Ti3VS8 (Immm)

Ti3VS8 was derived from TiO2 (P42/mnm) by replacing O by S, then replacing 25% of the Ti by V in an ordered pattern.

Our DFT code relaxed the cell in r2SCAN, with our DFT code's soft PAW datasets, plane waves to 500 eV, Gaussian smearing of 0.1 eV. That geometry also served for the hybrid HSE06 (our DFT code) and optB86b-vdW+SOC (VASP). A copy was also relaxed with PBEsol (our DFT code).

Computing times, on virtual CPUs of a shared AMD EPYC server
Method | k-points | One run
r2SCAN (our DFT code) | 6×6×6 | 2.5 min on 2 CPUs
r2SCAN (GPAW) | 6×6×6 | not given
PBEsol (our DFT code) | 6×6×6 | 1.9 min on 2 CPUs
optB86b-vdW+SOC (VASP) | 6×6×6 | not given
MS-PBEl (VASP) | 6×6×6 | not given
r2SCAN (our DFT code, second run) | 6×6×6 | 80 s on 2 CPUs
HSE06 (our DFT code) | 6×6×6 | 9.8 min on 12 CPUs
PBEsol+DMFT (w2dynamics) | 6×6×6 | not given
One run is the wall time to compute the 12-atom cell from scratch, at fixed geometry with those k-points, plus any analysis of its bands, orbitals and charges, which differs between methods. DMFT's k-points and times are for primitive cells, which can have fewer atoms, and one run covers its bands and all the iterations of its loop.

r2SCAN tends to overstate a metal's moments. The formation energy's elemental references include the S8 molecule. HSE06 tends to make a metal's bands too wide and its moments too large, so a GGA is often nearer to measurement. The density of states is a broadened average over interpolated bands, and can be 20% or more from the value at the Fermi level itself. The spins were started parallel, and another order may lie lower.

data_Ti3VS8
_symmetry_space_group_name_H-M 'Immm'
_symmetry_Int_Tables_number 71
_cell_length_a 6.804
_cell_length_b 8.225
_cell_length_c 8.237
_cell_angle_alpha 90
_cell_angle_beta 90
_cell_angle_gamma 90
loop_
_atom_site_label
_atom_site_fract_x
_atom_site_fract_y
_atom_site_fract_z
S1 0 0 0.2998
S2 0 0.5 0.2003
S3 0.245 0.1972 0
V1 0 0 0
Ti1 0.5 0 0
Ti2 0.2488 0 0.5

Property | Method and value
Formation energy (eV/atom) | r2SCAN gives −1.277, PBEsol gives −1.141
Spin moment per atom (μB) | r2SCAN gives 0.08, HSE06 gives 0.08, PBEsol gives 0.01, optB86b-vdW+SOC gives 0.07
Volume per atom (Å³) | r2SCAN gives 19.21, PBEsol gives 18.35
Density of states within 0.4 eV of E_F (states/eV per atom) | r2SCAN gives 0.34, HSE06 gives 0.10, PBEsol gives 0.46, optB86b-vdW+SOC gives 0.45

It has no band gap in r2SCAN, and the states at the Fermi level are mainly V d, S p and Ti d. It has none in HSE06 either. Dynamical mean-field theory (PBEsol+DMFT in w2dynamics; U = 3.7 eV and J = 0.57 eV on Ti d; U = 4.9 eV and J = 0.64 eV on V d; a static U of 3 eV on S p) describes the paramagnet at 600 K. Such results depend on U and J, and some true Mott insulators stay metals. The paramagnet is a Fermi liquid. It has a mass enhancement of 1.5 and unscreened d moments of up to 0.8 μB.

At 0 K, PBEsol finds it unstable against strain.